Relaxed structures: Rh2In3

In Rh2In3, every In atom was replaced by Mg, Al or Cd. Each began in the structure of Rh2In3, and the atoms and the lattice relaxed within its symmetry.

Rh2In3 (P-3m1), relaxed in PBEsol:
{"group": "P-3m1", "cell": {"a": 4.465, "c": 5.464}, "sites": [["In", "1a", 0, 0, 0], ["In", "2d", "1/3", "2/3", 0.646], ["Rh", "2d", "1/3", "2/3", 0.1485]]}

Rh2In3 (P-3m1), relaxed in HSE12s:
{"group": "P-3m1", "cell": {"a": 4.466, "c": 5.486}, "sites": [["In", "1a", 0, 0, 0], ["In", "2d", "1/3", "2/3", 0.6489], ["Rh", "2d", "1/3", "2/3", 0.1523]]}

Rh2In3 (P-3m1), relaxed in HSE06:
{"group": "P-3m1", "cell": {"a": 4.474, "c": 5.501}, "sites": [["In", "1a", 0, 0, 0], ["In", "2d", "1/3", "2/3", 0.6472], ["Rh", "2d", "1/3", "2/3", 0.1504]]}

Rh2Mg3 (P-3m1), relaxed in r2SCAN:
{"group": "P-3m1", "cell": {"a": 4.407, "c": 5.273}, "sites": [["Mg", "1a", 0, 0, 0], ["Mg", "2d", "1/3", "2/3", 0.6476], ["Rh", "2d", "1/3", "2/3", 0.1413]]}

Rh2Mg3 (P-3m1), relaxed in PBEsol:
{"group": "P-3m1", "cell": {"a": 4.395, "c": 5.27}, "sites": [["Mg", "1a", 0, 0, 0], ["Mg", "2d", "1/3", "2/3", 0.6452], ["Rh", "2d", "1/3", "2/3", 0.1377]]}

Rh2Mg3 (P-3m1), relaxed in HSE12s:
{"group": "P-3m1", "cell": {"a": 4.386, "c": 5.245}, "sites": [["Mg", "1a", 0, 0, 0], ["Mg", "2d", "1/3", "2/3", 0.6551], ["Rh", "2d", "1/3", "2/3", 0.1516]]}

Rh2Mg3 (P-3m1), relaxed in HSE06:
{"group": "P-3m1", "cell": {"a": 4.398, "c": 5.261}, "sites": [["Mg", "1a", 0, 0, 0], ["Mg", "2d", "1/3", "2/3", 0.6527], ["Rh", "2d", "1/3", "2/3", 0.1483]]}

Rh2Al3 (P-3m1), relaxed in HSE12s:
{"group": "P-3m1", "cell": {"a": 4.132, "c": 5.085}, "sites": [["Al", "1a", 0, 0, 0], ["Al", "2d", "1/3", "2/3", 0.6466], ["Rh", "2d", "1/3", "2/3", 0.1577]]}

Rh2Al3 (P-3m1), relaxed in HSE06:
{"group": "P-3m1", "cell": {"a": 4.142, "c": 5.1}, "sites": [["Al", "1a", 0, 0, 0], ["Al", "2d", "1/3", "2/3", 0.6459], ["Rh", "2d", "1/3", "2/3", 0.1569]]}

Rh2Cd3 (P-3m1), relaxed in PBEsol:
{"group": "P-3m1", "cell": {"a": 4.448, "c": 5.408}, "sites": [["Cd", "1a", 0, 0, 0], ["Cd", "2d", "1/3", "2/3", 0.6404], ["Rh", "2d", "1/3", "2/3", 0.1389]]}

Rh2Cd3 (P-3m1), relaxed in HSE12s:
{"group": "P-3m1", "cell": {"a": 4.481, "c": 5.461}, "sites": [["Cd", "1a", 0, 0, 0], ["Cd", "2d", "1/3", "2/3", 0.6477], ["Rh", "2d", "1/3", "2/3", 0.1467]]}

Rh2Cd3 (P-3m1), relaxed in HSE06:
{"group": "P-3m1", "cell": {"a": 4.486, "c": 5.464}, "sites": [["Cd", "1a", 0, 0, 0], ["Cd", "2d", "1/3", "2/3", 0.6457], ["Rh", "2d", "1/3", "2/3", 0.1443]]}

Rh2Mg3 (P-3m1), held on the lattice of Rh2In3, relaxed in r2SCAN:
{"group": "P-3m1", "cell": {"a": 4.488, "c": 5.494}, "sites": [["Mg", "1a", 0, 0, 0], ["Mg", "2d", "1/3", "2/3", 0.6507], ["Rh", "2d", "1/3", "2/3", 0.136]]}

Rh2Mg3 (P-3m1), held on the lattice of Rh2In3, relaxed in PBEsol:
{"group": "P-3m1", "cell": {"a": 4.465, "c": 5.464}, "sites": [["Mg", "1a", 0, 0, 0], ["Mg", "2d", "1/3", "2/3", 0.6481], ["Rh", "2d", "1/3", "2/3", 0.1331]]}

Rh2Mg3 (P-3m1), held on the lattice of Rh2In3, relaxed in HSE12s:
{"group": "P-3m1", "cell": {"a": 4.466, "c": 5.486}, "sites": [["Mg", "1a", 0, 0, 0], ["Mg", "2d", "1/3", "2/3", 0.6591], ["Rh", "2d", "1/3", "2/3", 0.1469]]}

Rh2Mg3 (P-3m1), held on the lattice of Rh2In3, relaxed in HSE06:
{"group": "P-3m1", "cell": {"a": 4.474, "c": 5.501}, "sites": [["Mg", "1a", 0, 0, 0], ["Mg", "2d", "1/3", "2/3", 0.6565], ["Rh", "2d", "1/3", "2/3", 0.1435]]}
